Relaxed structures: HfZr3N4

One point defect at a time was put into HfZr3N4: Hf vacancy; Zr-on-Hf antisite. The perfect cell has 32 atoms. Its lattice was held, and the atoms relaxed.

A neutral Hf vacancy in HfZr3N4 (R-3m), 32-atom cell, relaxed in PBEsol (Quantum ESPRESSO):
{"group": "R-3m", "cell": {"a": 6.411, "c": 31.514}, "sites": [["Hf", "9e", 0, 0.5, 0], ["N", "6c", 0, 0, 0.1243], ["N", "6c", 0, 0, 0.3732], ["N", "18h", 0.005, 0.5025, 0.1242], ["N", "18h", 0.0158, 0.5079, 0.3754], ["Zr", "3b", 0, 0, 0.5], ["Zr", "6c", 0, 0, 0.2476], ["Zr", "9d", 0, 0.5, 0.5], ["Zr", "18h", 0.0065, 0.5032, 0.7478]]}

A neutral Zr-on-Hf antisite in HfZr3N4 (R-3m), 32-atom cell, relaxed in PBEsol (Quantum ESPRESSO):
{"group": "R-3m", "cell": {"a": 6.411, "c": 31.514}, "sites": [["Hf", "9e", 0, 0.5, 0], ["N", "6c", 0, 0, 0.125], ["N", "6c", 0, 0, 0.3735], ["N", "18h", 0.0007, 0.5004, 0.1249], ["N", "18h", 0.0049, 0.5024, 0.3739], ["Zr", "3a", 0, 0, 0], ["Zr", "3b", 0, 0, 0.5], ["Zr", "6c", 0, 0, 0.2497], ["Zr", "9d", 0, 0.5, 0.5], ["Zr", "18h", 0.0011, 0.5006, 0.7498]]}
